Crystal record: Ru2Co2Al7 (C2/m)

This crystal was built from Fe2Co2Al7 (C2/m) by replacing Fe by Ru.

Structure relaxed by r2SCAN in the program VASP. Relaxed separately: the machine-learned potential MACE-MPA-0 and BEEF-vdW (VASP).

Computing times, on virtual CPUs of a shared Intel Xeon server
Method | k-points | One run
r2SCAN (VASP) | 8×8×6 | not given
BEEF-vdW (VASP) | 8×8×6 | not given
rSCAN (VASP) | 8×8×6 | not given
MACE-MPA-0 | n/a | under 1 s on 1 CPU
PBEsol+DMFT (w2dynamics) | 8×8×6 | 13 min on 8 CPUs
One run is the wall time to compute the 11-atom cell from scratch, at fixed geometry with those k-points, plus any analysis of its bands, orbitals and charges, which differs between methods. DMFT's k-points and times are for primitive cells, which can have fewer atoms, and one run covers its bands and all the iterations of its loop.

The properties listed below are for a state with no moment on Co. BEEF-vdW is a GGA with nonlocal correlation for dispersion forces, fitted with surface chemistry in mind. The density of states is a broadened average over interpolated bands, and can be 20% or more from the value at the Fermi level itself.

Formation energy (eV/atom): r2SCAN gives −0.453, MACE-MPA-0 gives −0.488, BEEF-vdW gives −0.457
Volume per atom (Å³): r2SCAN gives 13.80, MACE-MPA-0 gives 14.08, BEEF-vdW gives 14.19
Bulk modulus (GPa): MACE-MPA-0 gives 143
Density of states within 0.4 eV of E_F (states/eV per atom): r2SCAN gives 0.53, BEEF-vdW gives 0.59

It has no band gap in r2SCAN, and the states at the Fermi level are mainly Co d and Ru d. Dynamical mean-field theory (PBEsol+DMFT in w2dynamics; U = 7.3 eV and J = 0.88 eV on Co d; U = 4.7 eV and J = 0.62 eV on Ru d) describes the paramagnet at 600 K. Such results depend on U and J. The paramagnet is a Fermi liquid. It has a mass enhancement of 1.3 and no large unscreened d moment.

At 0 K, MACE-MPA-0 finds no imaginary vibration in a supercell of 44 atoms.

The crystal is monoclinic (C2/m). Its primitive cell in POSCAR format:
Ru2Co2Al7
1.0
3.1652 -3.7366 -0.0328
3.1652 3.7366 -0.0328
-1.4687 0 6.4344
Al Ru Co
7 2 2
Direct
0 0 0.5
0.1805 0.1805 0.9364
0.8195 0.8195 0.0636
0.9118 0.5164 0.7004
0.0882 0.4836 0.2996
0.4836 0.0882 0.2996
0.5164 0.9118 0.7004
0.371 0.371 0.641
0.629 0.629 0.359
0.709 0.291 0
0.291 0.709 0